Crystal record: K3Sc3SeS2Te3 (Cm)

This crystal was derived from KScSeTe (R3m) by replacing 66.7% of the Se by S in an ordered pattern.

How was it computed?
Our DFT code relaxed the cell in r2SCAN, with our DFT code's soft PAW datasets, plane waves to 500 eV, Gaussian smearing of 0.02 eV. That geometry also served for the hybrid HSE06 (VASP). A copy was also relaxed with PBEsol (our DFT code).

Computing times, on virtual CPUs of a shared AMD EPYC server
Method | k-points | One run
r2SCAN (our DFT code) | 4×4×3 | 1.9 min on 1 CPU
PBEsol (our DFT code) | 4×4×3 | 63 s on 1 CPU
HSE06 (VASP) | 2×2×2 | not given
One run is the wall time to compute the 12-atom cell from scratch, at fixed geometry with those k-points, plus any analysis of its bands, orbitals and charges, which differs between methods.

Spin-orbit coupling is left out of the properties listed below, though the crystal holds Te. The formation energy's elemental references include the S8 molecule.

Where are the atoms?
data_K3Sc3SeS2Te3
_symmetry_space_group_name_H-M 'Cm'
_symmetry_Int_Tables_number 8
_cell_length_a 7.064
_cell_length_b 12.235
_cell_length_c 8.136
_cell_angle_alpha 90
_cell_angle_beta 106.83
_cell_angle_gamma 90
loop_
_atom_site_label
_atom_site_fract_x
_atom_site_fract_y
_atom_site_fract_z
K1 0.3311 0.3295 0.0048
K2 0.3436 0 0.0071
Sc1 0.3236 0.1707 0.459
Sc2 0.8114 0 0.458
S1 0.0974 0.3331 0.2924
Se1 0.0933 0 0.2799
Te1 0.5583 0 0.6809
Te2 0.0614 0.1646 0.681

What does the calculation predict?
Band gap (eV): r2SCAN gives 1.12, HSE06 gives 1.61, PBEsol gives 0.64
Formation energy (eV/atom): r2SCAN gives −1.714, PBEsol gives −1.480
Volume per atom (Å³): r2SCAN gives 28.04, PBEsol gives 27.01
Mean static permittivity: r2SCAN gives 14.5
Bulk modulus (GPa): PBEsol gives 40

In r2SCAN the gap is indirect; the valence edge is mainly Te p; the conduction edge is mainly Sc d.

What is known of its stability?
At 0 K, r2SCAN finds no imaginary vibration at the zone centre.